Relaxed structures: PtNiGe2

Films of PtNiGe2 with (100) faces were cut to different thicknesses. Each has the bulk's composition, and bare surfaces. Indices refer to the conventional cell of the ordered crystal (Pmn21). The in-plane lattice was held at the bulk's, and all atoms relaxed.

The (100) surface of PtNiGe2 (Pmn21), 3.6 Å film, relaxed in PBEsol (GPAW):
8
Lattice="5.5113 0 0 0 5.9607 0 0 0 14.8021" pbc="T T F"
Ge 0 0 6.009
Ge 2.755 2.98 6.009
Pt 1.378 1.49 7.402
Ni 4.133 1.49 7.401
Ni 1.378 4.471 7.401
Pt 4.133 4.47 7.401
Ge 2.756 0 8.793
Ge 0 2.981 8.793
